Relaxed structures: Y2Co2CIn2

Hydrostatic pressure was applied to Y2Co2CIn2. The atoms and the lattice relaxed at each pressure.

Y2Co2CIn2 (C2/m), relaxed in r2SCAN (VASP):
{"group": "C2/m", "cell": {"a": 11.315, "b": 3.914, "c": 7.41, "beta": 127.17}, "sites": [["C", "2a", 0, 0, 0], ["Co", "4i", 0.1755, 0, 0.0595], ["In", "4i", 0.1613, 0, 0.6959], ["Y", "4i", 0.0467, 0.5, 0.2613]]}

Y2Co2CIn2 (C2/m), relaxed in PBEsol (GPAW):
{"group": "C2/m", "cell": {"a": 11.14, "b": 3.798, "c": 7.384, "beta": 126.04}, "sites": [["C", "2a", 0, 0, 0], ["Co", "4i", 0.1777, 0, 0.0542], ["In", "4i", 0.1591, 0, 0.6872], ["Y", "4i", 0.0466, 0.5, 0.2584]]}

Y2Co2CIn2 (C2/m), at 2.5 GPa, relaxed in r2SCAN (VASP):
{"group": "C2/m", "cell": {"a": 11.2, "b": 3.879, "c": 7.342, "beta": 127.0}, "sites": [["C", "2a", 0, 0, 0], ["Co", "4i", 0.177, 0, 0.0597], ["In", "4i", 0.1606, 0, 0.693], ["Y", "4i", 0.0471, 0.5, 0.2623]]}

Y2Co2CIn2 (C2/m), at 2.5 GPa, relaxed in PBEsol (GPAW):
{"group": "C2/m", "cell": {"a": 11.034, "b": 3.751, "c": 7.331, "beta": 125.72}, "sites": [["C", "2a", 0, 0, 0], ["Co", "4i", 0.1789, 0, 0.0534], ["In", "4i", 0.1585, 0, 0.684], ["Y", "4i", 0.047, 0.5, 0.2591]]}

Y2Co2CIn2 (C2/m), at 5 GPa, relaxed in r2SCAN (VASP):
{"group": "C2/m", "cell": {"a": 11.1, "b": 3.844, "c": 7.285, "beta": 126.82}, "sites": [["C", "2a", 0, 0, 0], ["Co", "4i", 0.1782, 0, 0.0596], ["In", "4i", 0.1601, 0, 0.6905], ["Y", "4i", 0.0475, 0.5, 0.263]]}

Y2Co2CIn2 (C2/m), at 5 GPa, relaxed in PBEsol (GPAW):
{"group": "C2/m", "cell": {"a": 10.942, "b": 3.712, "c": 7.281, "beta": 125.47}, "sites": [["C", "2a", 0, 0, 0], ["Co", "4i", 0.18, 0, 0.0531], ["In", "4i", 0.158, 0, 0.6813], ["Y", "4i", 0.0473, 0.5, 0.2598]]}

Y2Co2CIn2 (C2/m), at 10 GPa, relaxed in r2SCAN (VASP):
{"group": "C2/m", "cell": {"a": 10.926, "b": 3.773, "c": 7.198, "beta": 126.35}, "sites": [["C", "2a", 0, 0, 0], ["Co", "4i", 0.1801, 0, 0.0584], ["In", "4i", 0.1592, 0, 0.6856], ["Y", "4i", 0.0478, 0.5, 0.2637]]}

Y2Co2CIn2 (C2/m), at 10 GPa, relaxed in PBEsol (GPAW):
{"group": "C2/m", "cell": {"a": 10.785, "b": 3.638, "c": 7.201, "beta": 124.97}, "sites": [["C", "2a", 0, 0, 0], ["Co", "4i", 0.1819, 0, 0.0521], ["In", "4i", 0.1573, 0, 0.6768], ["Y", "4i", 0.0478, 0.5, 0.2606]]}
